Relaxed structures: Ta2Si

Biaxial strain was applied to Ta2Si in the (001) plane. Positive strain is tensile. The atoms and the rest of the lattice relaxed, so that the only stress is the imposed one.

Ta2Si (I4/mcm), +0.5% biaxial strain in the (001) plane, relaxed in PBEsol (GPAW):
{"group": "I4/mcm", "cell": {"a": 6.174, "c": 5.024}, "sites": [["Si", "4a", 0, 0, 0.25], ["Ta", "8h", 0.163, 0.337, 0.5]]}

Ta2Si (I4/mcm), +1% biaxial strain in the (001) plane, relaxed in PBEsol (GPAW):
{"group": "I4/mcm", "cell": {"a": 6.205, "c": 5.004}, "sites": [["Si", "4a", 0, 0, 0.25], ["Ta", "8h", 0.1631, 0.3369, 0.5]]}

Ta2Si (I4/mcm), +1.5% biaxial strain in the (001) plane, relaxed in PBEsol (GPAW):
{"group": "I4/mcm", "cell": {"a": 6.236, "c": 4.986}, "sites": [["Si", "4a", 0, 0, 0.25], ["Ta", "8h", 0.1632, 0.3368, 0.5]]}

Ta2Si (I4/mcm), +1.5% biaxial strain in the (001) plane, other dimensions held, relaxed in PBEsol (GPAW):
{"group": "I4/mcm", "cell": {"a": 6.236, "c": 5.044}, "sites": [["Si", "4a", 0, 0, 0.25], ["Ta", "8h", 0.1633, 0.3367, 0.5]]}
